Trigonal InSc5N6 from first principles

This crystal was modelled from YSc5N6 (P-3m1; itself made from ScN by substitution) by replacing Y by In.

We optimised the atoms and lattice with plane-wave LDA in Quantum ESPRESSO, keeping the symmetry. We then ran r2SCAN (VASP) and PBE (GPAW) on the result. For comparison we relaxed it with the machine-learned potential MACE-MPA-0.

Computing times, on virtual CPUs of a shared server
Method | k-points | One run
LDA (Quantum ESPRESSO) | 11×11×2 | 2.7 min on 8 CPUs
PBE (GPAW) | 11×11×2 | not given
r2SCAN (VASP) | 11×11×2 | not given
MACE-MPA-0 | n/a | under 1 s on 1 CPU
One run is the wall time to compute the 12-atom cell from scratch, at fixed geometry with those k-points, plus any analysis of its bands, orbitals and charges, which differs between methods.

Trigonal, P-3m1 (No. 164), with a = 3.160 Å, c = 15.368 Å
N 2d (2/3, 1/3, 0.0828), 2c (0, 0, 0.2485), 2d (1/3, 2/3, 0.4114)
Sc 2d (1/3, 2/3, 0.1656), 1a (0, 0, 0), 2d (2/3, 1/3, 0.3317)
In 1b (0, 0, 1/2)

Sc has 6 N at 2.20 to 2.23 Å; In has 6 N at 2.28 Å.

Band gap (eV): LDA gives 0.22, r2SCAN gives 0.67, PBE gives 0.33
Formation energy (eV/atom): LDA gives −1.954, MACE-MPA-0 gives −1.576
Volume per atom (Å³): LDA gives 11.08, MACE-MPA-0 gives 11.76
Bulk modulus (GPa): MACE-MPA-0 gives 184

At 0 K, MACE-MPA-0 finds no imaginary vibration in a supercell of 48 atoms.